Computed properties of Zr2Nb3C2N3 (I4mm)

The starting structure is that of NbN (Fm-3m), with 2/5 of the Nb replaced by Zr and 2/5 of the N replaced by C in one ordered arrangement.

Structure relaxed by PBE in the program VASP. Relaxed separately: the machine-learned potential PET-MAD-S 1.6.

Computing times, on virtual CPUs of a shared server
Method | k-points | Work | Runs | Total CPU time
PBE (VASP) | 9×9×9 | 6 cells of 10 atoms, relaxed | 30 | 3 h
r2SCAN (VASP) | 9×9×9 | 6 cells of 10 atoms, relaxed | 24 | 6.7 h
PET-MAD-S 1.6 | n/a | 6 cells of 10 atoms, relaxed, some with phonons and elastic constants | 118 | 1.1 min
This crystal was computed as one of a series. A total includes any relaxation, mostly from another method's geometry, and further runs for band edges, spin states, other properties or references, whose cells and meshes can differ.

A machine-learned potential finds that this structure, once disturbed, distorts and gains at least 7 meV per atom. The density of states is a broadened average over interpolated bands, and can be 20% or more from the value at the Fermi level itself. The formation energy's elemental references include diamond-cubic C.

Tetragonal, I4mm (No. 107), with a = 3.192 Å, c = 22.765 Å
C 2a (0, 0, 0.3982), 2a (0, 0, 0.6012)
N 2a (0, 0, 0.0021), 2a (0, 0, 0.7973), 2a (0, 0, 0.2012)
Zr 2a (0, 0, 0.8970), 2a (0, 0, 0.5008)
Nb 2a (0, 0, 0.3010), 2a (0, 0, 0.6971), 2a (0, 0, 0.1041)

Formation energy (eV/atom): PBE gives −1.069, PET-MAD-S 1.6 gives −1.220
Volume per atom (Å³): PBE gives 11.60, PET-MAD-S 1.6 gives 11.64
Bulk modulus (GPa): PET-MAD-S 1.6 gives 236
Density of states at E_F (states/eV per atom): PBE gives 0.38

It has no band gap in PBE, and the states at the Fermi level are mainly Nb d.

At 0 K, PET-MAD-S 1.6 finds it unstable, with imaginary vibration in a supercell of 40 atoms (down to 149i cm⁻¹).